Relaxed structures: LuScC3N6

In LuScC3N6, every Sc atom was replaced by Y, In or Bi. Each began in the structure of LuScC3N6, and the atoms and the lattice relaxed within its symmetry.

YLuC3N6 (R3), relaxed in PBEsol (VASP):
{"group": "R3", "cell": {"a": 6.278, "c": 14.959}, "sites": [["C", "9b", 0.0564, 0.3785, 0.6665], ["Lu", "3a", 0, 0, 0.8271], ["N", "9b", 0.0132, 0.4277, 0.5915], ["N", "9b", 0.1056, 0.3357, 0.7415], ["Y", "3a", 0, 0, 0.1746]]}

YLuC3N6 (R3), relaxed in r2SCAN (VASP):
{"group": "R3", "cell": {"a": 6.31, "c": 15.012}, "sites": [["C", "9b", 0.0556, 0.3748, 0.6664], ["Lu", "3a", 0, 0, 0.8276], ["N", "9b", 0.013, 0.4217, 0.5916], ["N", "9b", 0.1049, 0.3351, 0.7412], ["Y", "3a", 0, 0, 0.1746]]}

LuBiC3N6 (R3), relaxed in PBEsol (VASP):
{"group": "R3", "cell": {"a": 6.428, "c": 15.035}, "sites": [["Bi", "3a", 0, 0, 0.1769], ["C", "9b", 0.0494, 0.3803, 0.6665], ["Lu", "3a", 0, 0, 0.8261], ["N", "9b", 0.0105, 0.4259, 0.4074], ["N", "9b", 0.0252, 0.4443, 0.5917]]}

LuBiC3N6 (R3), relaxed in r2SCAN (VASP):
{"group": "R3", "cell": {"a": 6.438, "c": 14.949}, "sites": [["Bi", "3a", 0, 0, 0.1778], ["C", "9b", 0.0208, 0.383, 0.6666], ["Lu", "3a", 0, 0, 0.8257], ["N", "9b", 0.0146, 0.468, 0.593], ["N", "9b", 0.0254, 0.3953, 0.4059]]}

YLuC3N6 (R3), held on the lattice of LuScC3N6, relaxed in HSE06 (VASP):
{"group": "R3", "cell": {"a": 6.134, "c": 14.702}, "sites": [["C", "9b", 0.0243, 0.398, 0.6672], ["Lu", "3a", 0, 0, 0.8243], ["N", "9b", 0.0015, 0.3847, 0.4093], ["N", "9b", 0.0072, 0.4737, 0.5929], ["Y", "3a", 0, 0, 0.1676]]}

YLuC3N6 (R3), held on the lattice of LuScC3N6, relaxed in PBEsol (VASP):
{"group": "R3", "cell": {"a": 6.062, "c": 14.735}, "sites": [["C", "9b", 0.0222, 0.3998, 0.6673], ["Lu", "3a", 0, 0, 0.8246], ["N", "9b", 0.004, 0.3827, 0.4096], ["N", "9b", 0.0076, 0.4792, 0.5927], ["Y", "3a", 0, 0, 0.1665]]}

YLuC3N6 (R3), held on the lattice of LuScC3N6, relaxed in r2SCAN (VASP):
{"group": "R3", "cell": {"a": 6.099, "c": 14.72}, "sites": [["C", "9b", 0.0176, 0.4017, 0.6674], ["Lu", "3a", 0, 0, 0.824], ["N", "9b", 0.0043, 0.3747, 0.4094], ["N", "9b", 0.0073, 0.4843, 0.5933], ["Y", "3a", 0, 0, 0.1659]]}
